Relaxed structures: Y6TaO12

The amount of S in Y6TaO12 was varied, by putting it in place of one O atom (next to 4 Y) in cells of 38 and 19 atoms. In each cell the atoms and the lattice relaxed.

Y6TaO12 (R-3), relaxed in HSE06:
{"group": "R-3", "cell": {"a": 9.768, "c": 9.289}, "sites": [["O", "18f", 0.0355, 0.8127, 0.4008], ["O", "18f", 0.039, 0.8477, 0.8888], ["Ta", "3a", 0, 0, 0], ["Y", "18f", 0.048, 0.7886, 0.6495]]}

Y6TaO12 (R-3), relaxed in HSE12s:
{"group": "R-3", "cell": {"a": 9.74, "c": 9.257}, "sites": [["O", "18f", 0.0359, 0.8128, 0.4008], ["O", "18f", 0.0393, 0.8479, 0.8891], ["Ta", "3a", 0, 0, 0], ["Y", "18f", 0.0484, 0.789, 0.6498]]}
